Crystal record: LiZnSH (R-3m)

LiZnSH was modelled from NaZnSeH (R-3m) by replacing Se by S, then replacing Na by Li.

The geometry is from r2SCAN (our DFT code, 500 eV cutoff) under symmetry constraints. Values from the hybrid HSE06 (VASP) and PBEsol (our DFT code) follow a separate relaxation.

Computing times, on virtual CPUs of a shared AMD EPYC server
Method | k-points | One run
r2SCAN (our DFT code) | 8×8×8 | 36 s on 1 CPU
PBEsol (our DFT code) | 8×8×8 | 23 s on 1 CPU
MS0 (VASP) | 8×8×8 | not given
r2SCAN+D3(BJ)-ATM+SOC (our DFT code) | 8×8×8 | 51 s on 1 CPU
HSE06 (VASP) | 4×4×4 | not given
One run is the wall time to compute the 8-atom cell from scratch, at fixed geometry with those k-points, plus any analysis of its bands, orbitals and charges, which differs between methods. Semilocal runs correct the energies, forces and stresses of HSE06 (VASP) for a coarse k-mesh, and a single run's time leaves them out.

The formation energy's elemental references include the S8 molecule. The HSE06 k-mesh is coarse, which can put its gap about 0.05 eV off.

The crystal is trigonal (R-3m). Its primitive cell in extended XYZ format, in Å:
8
Lattice="0 0 3.6775 -0.6576 3.1162 1.8387 -9.5117 -3.0921 -1.8387" pbc="T T T"
H -5.605 -1.183 0
H -4.565 1.207 3.677
Li 0 0 0
Li -5.085 0.012 1.839
Zn -7.182 -1.516 0
Zn -2.987 1.54 3.677
S -1.816 0.702 1.839
S -8.354 -0.678 1.839

Zn has 1 H at 1.61 and 3 S at 2.34 Å.

Band gap (eV): r2SCAN gives 3.18, HSE06 gives 3.73, PBEsol gives 2.50
Formation energy (eV/atom): r2SCAN gives −0.747, HSE06 gives −0.693, PBEsol gives −0.647
Volume per atom (Å³): r2SCAN gives 14.56, HSE06 gives 14.68, PBEsol gives 14.11
Mean static permittivity: r2SCAN gives 21.8, PBEsol gives 17.7
Bulk modulus (GPa): PBEsol gives 42
Harmonic-mean electron mass (m_e): r2SCAN gives 0.735, HSE06 gives 0.694

In r2SCAN the gap is indirect; the valence edge is mainly S p and H s; the conduction edge is mainly Li s and Zn p. The hybrid ωB97X in the program VASP has no result, as its cell changes shape by over a third as it relaxes.

At 0 K, r2SCAN finds no imaginary vibration at the zone centre, though the machine-learned potential PET-MAD-S 1.6 finds it unstable, with imaginary vibration in a supercell of 32 atoms (down to 42i cm⁻¹).